Trigonal TaHf2C2Si from first principles

This crystal was derived from TaTi2C2Si (P3m1; itself made from Ti3C2Si by substitution) by replacing Ti by Hf.

Method
We optimised the atoms and lattice with plane-wave PBEsol in VASP, keeping the symmetry. For comparison we relaxed it with the machine-learned potential PET-OMat-S.

Computing times, on virtual CPUs of a shared Intel Xeon server
Method | k-points | One run
PBEsol (VASP) | 12×12×2 | not given
r2SCAN (GPAW) | 12×12×2 | 4 min on 8 CPUs
PET-OMat-S | n/a | under 1 s on 1 CPU
One run is the wall time to compute the 12-atom cell from scratch, at fixed geometry with those k-points, plus any analysis of its bands, orbitals and charges, which differs between methods.

The formation energy's elemental references include diamond-cubic C. The density of states is a broadened average over interpolated bands, and can be 20% or more from the value at the Fermi level itself.

Structure
The crystal is trigonal, P3m1 (No. 156), with a = 3.218 Å, c = 18.225 Å. Its sites are C 1b (1/3, 2/3, 0.4274), 1c (2/3, 1/3, 0.9293), 1b (1/3, 2/3, 0.0793), 1c (2/3, 1/3, 0.5670); Si 1a (0, 0, 0.7487), 1a (0, 0, 0.2478); Hf 1c (2/3, 1/3, 0.3599), 1b (1/3, 2/3, 0.8625), 1b (1/3, 2/3, 0.6339), 1a (0, 0, 0.0043); Ta 1c (2/3, 1/3, 0.1429), 1a (0, 0, 0.4970).

Properties
Property | Method and value
Formation energy (eV/atom) | PBEsol gives −0.854, PET-OMat-S gives −0.813
Volume per atom (Å³) | PBEsol gives 13.62, PET-OMat-S gives 14.01
Bulk modulus (GPa) | PET-OMat-S gives 200
Density of states within 0.4 eV of E_F (states/eV per atom) | PBEsol gives 0.32

It has no band gap in PBEsol, and the states at the Fermi level are mainly Hf d and Ta d.

Stability
At 0 K, PET-OMat-S finds no imaginary vibration in a supercell of 48 atoms.